Cubic Mg4RhNi6P6 from first principles

The starting structure is that of Mg4Rh7As6 (Im-3m), with the Rh on one of its sites replaced by Ni, and As replaced by P.

VASP relaxed the atoms and the lattice in PBE, with PBE PAW potentials (Mg, P, Ni_pv, Rh_pv), a 520 eV cutoff, Gaussian smearing of 0.1 eV and 5×5×5 k-points along the computed cell's own vectors. The spins are collinear and spin–orbit coupling is left out, so no moment has an orbital part. An atom's moment is the part within a sphere round it, so the atoms' moments needn't add up to the cell's.

Computing times, on virtual CPUs of a shared server
Method | k-points | Work | Runs | Total CPU time
PBE (VASP) | 5×5×5 | 1 cell of 17 atoms, relaxed | 4 | 42 min
A total includes any relaxation, mostly from another method's geometry, and further runs for band edges, spin states, other properties or references, whose cells and meshes can differ.

The PBE formation energy is against the pure elements, each relaxed by the same method, and has no fitted corrections. In a test on known compounds, such values lay typically 0.05 eV per atom from measured enthalpies, and over 0.18 in one case of ten. It doesn't show whether the crystal is stable against other compounds.

Net spin moment of the 17-atom cell: PBE gives 0.00 μB
Formation energy: PBE gives −0.604 eV/atom
Volume: PBE gives 13.12 Å³ per atom

In PBE the state given has no atom with a moment of 0.1 μB or more, and no gap or one of under 0.1 eV. Its spins started with sizes of 1.5 μB on Ni. The crystal was first relaxed from a start with parallel spins, and two other patterns of signs were then tried at that geometry. Both ended with much the same moments as the first. An order that wasn't tried may lie lower. The relaxation kept the symmetry of the atoms and their starting spins. Any distortions of under 0.02 Å were then averaged out.

The crystal is cubic (Im-3m). Its 17-atom cell in extended XYZ format, in Å:
17
Lattice="-3.8202 3.8202 3.8202 3.8202 -3.8202 3.8202 3.8202 3.8202 -3.8202" pbc="T T T"
Mg 1.91 1.91 -1.91
Mg -1.91 1.91 1.91
Mg 1.91 -1.91 1.91
Mg 1.91 1.91 1.91
P 0 0 5.176
P 0 0 2.464
P 5.176 0 0
P 2.464 0 0
P 0 5.176 0
P 0 2.464 0
Ni 3.82 1.91 0
Ni 0 3.82 1.91
Ni 1.91 3.82 0
Ni 1.91 0 3.82
Ni 0 1.91 3.82
Ni 3.82 0 1.91
Rh 0 0 0

Spin moments in μB, in the same order of atoms:
PBE: 0.00 0.00 0.00 0.00 0.00 0.00 0.00 0.00 0.00 0.00 0.00 0.00 0.00 0.00 0.00 0.00 0.00